Relaxed structures: AuAlSb4O12

Biaxial strain was applied to AuAlSb4O12 in the (010) plane. Positive strain is tensile. Indices refer to the conventional cell of the ordered crystal (P2/m). On the hexagonal axes of the simpler crystal in which Al and Au aren't told apart, (010) is of the type {10-10}. The atoms and the rest of the lattice relaxed, so that the only stress is the imposed one.

AuAlSb4O12 (P2/m), -1.6% biaxial strain in the (010) plane, relaxed in PBE:
{"group": "P2/m", "cell": {"a": 4.499, "b": 9.484, "c": 5.163, "beta": 90.34}, "sites": [["Al", "1a", 0, 0, 0], ["Au", "1f", 0, 0.5, 0.5], ["O", "2m", 0.254, 0, 0.3314], ["O", "2n", 0.2698, 0.5, 0.8567], ["O", "4o", 0.248, 0.1563, 0.8318], ["O", "4o", 0.2695, 0.3043, 0.3183], ["Sb", "2j", 0.5, 0.3291, 0], ["Sb", "2l", 0.5, 0.1562, 0.5]]}

AuAlSb4O12 (P2/m), -0.8% biaxial strain in the (010) plane, relaxed in PBE:
{"group": "P2/m", "cell": {"a": 4.535, "b": 9.412, "c": 5.205, "beta": 90.34}, "sites": [["Al", "1a", 0, 0, 0], ["Au", "1f", 0, 0.5, 0.5], ["O", "2m", 0.255, 0, 0.3327], ["O", "2n", 0.2698, 0.5, 0.8582], ["O", "4o", 0.2488, 0.1566, 0.8317], ["O", "4o", 0.2716, 0.3052, 0.3172], ["Sb", "2j", 0.5, 0.3287, 0], ["Sb", "2l", 0.5, 0.1571, 0.5]]}

AuAlSb4O12 (P2/m), +0.8% biaxial strain in the (010) plane, relaxed in PBE:
{"group": "P2/m", "cell": {"a": 4.609, "b": 9.275, "c": 5.289, "beta": 90.34}, "sites": [["Al", "1a", 0, 0, 0], ["Au", "1f", 0, 0.5, 0.5], ["O", "2m", 0.2573, 0, 0.3359], ["O", "2n", 0.2698, 0.5, 0.8617], ["O", "4o", 0.2502, 0.1572, 0.8317], ["O", "4o", 0.2758, 0.307, 0.3154], ["Sb", "2j", 0.5, 0.3279, 0], ["Sb", "2l", 0.5, 0.159, 0.5]]}

AuAlSb4O12 (P2/m), +1.6% biaxial strain in the (010) plane, relaxed in PBE:
{"group": "P2/m", "cell": {"a": 4.645, "b": 9.209, "c": 5.331, "beta": 90.34}, "sites": [["Al", "1a", 0, 0, 0], ["Au", "1f", 0, 0.5, 0.5], ["O", "2m", 0.2586, 0, 0.3378], ["O", "2n", 0.2699, 0.5, 0.8636], ["O", "4o", 0.2508, 0.1574, 0.832], ["O", "4o", 0.2779, 0.308, 0.3146], ["Sb", "2j", 0.5, 0.3275, 0], ["Sb", "2l", 0.5, 0.16, 0.5]]}

AuAlSb4O12 (P2/m), +1.6% biaxial strain in the (010) plane, other dimensions held, relaxed in PBE:
{"group": "P2/m", "cell": {"a": 4.645, "b": 9.343, "c": 5.331, "beta": 90.34}, "sites": [["Al", "1a", 0, 0, 0], ["Au", "1f", 0, 0.5, 0.5], ["O", "2m", 0.2594, 0, 0.3376], ["O", "2n", 0.2718, 0.5, 0.8619], ["O", "4o", 0.2514, 0.1574, 0.8315], ["O", "4o", 0.2787, 0.3066, 0.3148], ["Sb", "2j", 0.5, 0.3279, 0], ["Sb", "2l", 0.5, 0.159, 0.5]]}
